Relaxed structures: CuBiOTe

A uniaxial stress strained CuBiOTe along [001]. Positive strain is tensile. Indices refer to the conventional cell of the ordered crystal (P4/nmm). The atoms and the rest of the lattice relaxed, so that the only stress is the imposed one.

CuBiOTe (P4/nmm), -3% uniaxial strain along [001], relaxed in PBE (VASP):
{"group": "P4/nmm", "origin": 2, "cell": {"a": 4.095, "c": 9.45}, "sites": [["Bi", "2c", 0.25, 0.25, 0.8724], ["Cu", "2b", 0.25, 0.75, 0.5], ["O", "2a", 0.25, 0.75, 0], ["Te", "2c", 0.25, 0.25, 0.3205]]}

CuBiOTe (P4/nmm), -1.5% uniaxial strain along [001], relaxed in PBE (VASP):
{"group": "P4/nmm", "origin": 2, "cell": {"a": 4.077, "c": 9.596}, "sites": [["Bi", "2c", 0.25, 0.25, 0.873], ["Cu", "2b", 0.25, 0.75, 0.5], ["O", "2a", 0.25, 0.75, 0], ["Te", "2c", 0.25, 0.25, 0.3211]]}

CuBiOTe (P4/nmm), +1.5% uniaxial strain along [001], relaxed in PBE (VASP):
{"group": "P4/nmm", "origin": 2, "cell": {"a": 4.043, "c": 9.888}, "sites": [["Bi", "2c", 0.25, 0.25, 0.8742], ["Cu", "2b", 0.25, 0.75, 0.5], ["O", "2a", 0.25, 0.75, 0], ["Te", "2c", 0.25, 0.25, 0.3225]]}

CuBiOTe (P4/nmm), +3% uniaxial strain along [001], relaxed in PBE (VASP):
{"group": "P4/nmm", "origin": 2, "cell": {"a": 4.028, "c": 10.034}, "sites": [["Bi", "2c", 0.25, 0.25, 0.8749], ["Cu", "2b", 0.25, 0.75, 0.5], ["O", "2a", 0.25, 0.75, 0], ["Te", "2c", 0.25, 0.25, 0.3233]]}

CuBiOTe (P4/nmm), +3% uniaxial strain along [001], other dimensions held, relaxed in PBE (VASP):
{"group": "P4/nmm", "origin": 2, "cell": {"a": 4.06, "c": 10.034}, "sites": [["Bi", "2c", 0.25, 0.25, 0.8759], ["Cu", "2b", 0.25, 0.75, 0.5], ["O", "2a", 0.25, 0.75, 0], ["Te", "2c", 0.25, 0.25, 0.3242]]}
